Relaxed structures: KYBiTaO6

In KYBiTaO6, every Bi atom was replaced by Sc, Ti or In. Each began in the structure of KYBiTaO6, and the atoms and the lattice relaxed within its symmetry.

KYBiTaO6 (P4mm), unstable to distortion according to a learned potential, relaxed in PBE+D3(BJ) (VASP):
{"group": "P4mm", "cell": {"a": 4.004, "c": 9.376}, "sites": [["Bi", "1a", 0, 0, 0.5061], ["K", "1b", 0.5, 0.5, 0.1986], ["O", "1a", 0, 0, 0.1822], ["O", "1a", 0, 0, 0.7675], ["O", "2c", 0, 0.5, 0.6013], ["O", "2c", 0, 0.5, 0.9601], ["Ta", "1a", 0, 0, 0.9785], ["Y", "1b", 0.5, 0.5, 0.7441]]}

KYInTaO6 (P4mm), held on the lattice of KYBiTaO6, relaxed in PBE+D3(BJ) (VASP):
{"group": "P4mm", "cell": {"a": 4.004, "c": 9.396}, "sites": [["In", "1a", 0, 0, 0.4575], ["K", "1b", 0.5, 0.5, 0.2122], ["O", "1a", 0, 0, 0.2368], ["O", "1a", 0, 0, 0.7921], ["O", "2c", 0, 0.5, 0.0065], ["O", "2c", 0, 0.5, 0.5554], ["Ta", "1a", 0, 0, 0.9963], ["Y", "1b", 0.5, 0.5, 0.6813]]}
